Relaxed structures: Mg3H4O5

One point defect at a time was put into Mg3H4O5: H vacancy (site 1 of 2); H vacancy (site 2 of 2); Mg vacancy (site 2 of 2). The perfect cell has 48 atoms. Its lattice was held, and the atoms relaxed.

Mg3H4O5 (P-3m1), relaxed in rev-vdW-DF2 (VASP):
{"group": "P-3m1", "cell": {"a": 3.099, "c": 12.034}, "sites": [["H", "2d", "1/3", "2/3", 0.2309], ["H", "2d", "1/3", "2/3", 0.8318], ["Mg", "1a", 0, 0, 0], ["Mg", "2d", "1/3", "2/3", 0.601], ["O", "1b", 0, 0, 0.5], ["O", "2d", "1/3", "2/3", 0.3118], ["O", "2d", "1/3", "2/3", 0.9126]]}

A neutral H vacancy (site 1 of 2) in Mg3H4O5 (P-3m1), 48-atom cell, spin-polarized, relaxed in rev-vdW-DF2 (VASP):
47
Lattice="5.3678 3.0991 0 -5.3678 3.0991 0 0 0 12.0344" pbc="T T T"
O -3.565 3.123 0.982
O 1.803 3.072 0.982
O -0.925 4.647 0.982
O -0.896 1.548 1.061
H 1.854 2.994 1.949
H -3.519 3.202 1.949
H -1.019 4.648 1.948
H -0.887 1.552 2.032
H 0.85 1.549 2.798
H -1.763 3.053 2.798
H 3.609 3.146 2.798
H 0.894 4.646 2.814
O 0.892 1.546 3.771
O -1.783 3.091 3.771
O 3.585 3.102 3.771
O 0.897 4.646 3.79
Mg -0.892 1.547 4.837
Mg -3.571 3.104 4.811
Mg 1.797 3.089 4.811
Mg -0.901 4.646 4.811
O 0.005 3.1 6.037
O -2.68 4.646 6.015
O 2.682 4.646 6.037
O 0.005 6.192 6.038
Mg 0.92 1.547 7.278
Mg -1.796 3.114 7.277
Mg 3.571 3.078 7.277
Mg 0.898 4.646 7.305
O -0.89 1.546 8.203
O -3.572 3.1 8.295
O 1.795 3.092 8.295
O -0.896 4.646 8.295
H 1.849 2.997 9.265
H -3.519 3.196 9.265
H -1.006 4.647 9.265
H 0.533 1.548 9.979
H -1.61 2.786 9.98
H 3.758 3.411 9.98
H 0.895 4.647 10.007
O 0.851 1.548 10.903
O -1.768 3.06 10.904
O 3.6 3.136 10.904
O 0.894 4.647 10.979
Mg -2.685 4.647 11.857
Mg -0.003 0.003 12.007
Mg -2.68 1.548 12.008
Mg -0.003 3.094 12.007

A neutral H vacancy (site 2 of 2) in Mg3H4O5 (P-3m1), 48-atom cell, spin-polarized, relaxed in rev-vdW-DF2 (VASP):
{"group": "P3m1", "cell": {"a": 6.198, "c": 12.034}, "sites": [["H", "1a", 0, 0, 0.2333], ["H", "1b", "1/3", "2/3", 0.1601], ["H", "1b", "1/3", "2/3", 0.7718], ["H", "3d", 0.2562, 0.1281, 0.768], ["H", "3d", 0.3191, 0.1595, 0.1657], ["H", "3d", 0.5026, 0.0051, 0.2335], ["H", "3d", 0.5212, 0.0424, 0.8304], ["Mg", "1a", 0, 0, 0.601], ["Mg", "1b", "1/3", "2/3", 0.4009], ["Mg", "1c", "2/3", "1/3", 0.0022], ["Mg", "3d", 0.1647, 0.3293, 0.9925], ["Mg", "3d", 0.3342, 0.1671, 0.4016], ["Mg", "3d", 0.5001, 0.0002, 0.6091], ["O", "1a", 0, 0, 0.3142], ["O", "1a", 0, 0, 0.8958], ["O", "1b", "1/3", "2/3", 0.0793], ["O", "1b", "1/3", "2/3", 0.6907], ["O", "1c", "2/3", "1/3", 0.5059], ["O", "3d", 0.1669, 0.3338, 0.5014], ["O", "3d", 0.329, 0.1645, 0.6927], ["O", "3d", 0.3301, 0.1651, 0.0851], ["O", "3d", 0.5006, 0.0012, 0.3144], ["O", "3d", 0.503, 0.006, 0.9098]]}

A neutral Mg vacancy (site 2 of 2) in Mg3H4O5 (P-3m1), 48-atom cell, spin-polarized, relaxed in rev-vdW-DF2 (VASP):
{"group": "P-3m1", "cell": {"a": 6.198, "c": 12.034}, "sites": [["H", "2d", "1/3", "2/3", 0.2316], ["H", "2d", "1/3", "2/3", 0.8326], ["H", "6i", 0.1411, 0.2822, 0.1642], ["H", "6i", 0.1771, 0.3542, 0.7686], ["Mg", "2d", "1/3", "2/3", 0.5988], ["Mg", "3e", 0, 0.5, 0], ["Mg", "6i", 0.1673, 0.3347, 0.3974], ["O", "1b", 0, 0, 0.5], ["O", "2d", "1/3", "2/3", 0.313], ["O", "2d", "1/3", "2/3", 0.9131], ["O", "3f", 0, 0.5, 0.5], ["O", "6i", 0.1671, 0.3342, 0.6882], ["O", "6i", 0.1818, 0.3636, 0.092]]}
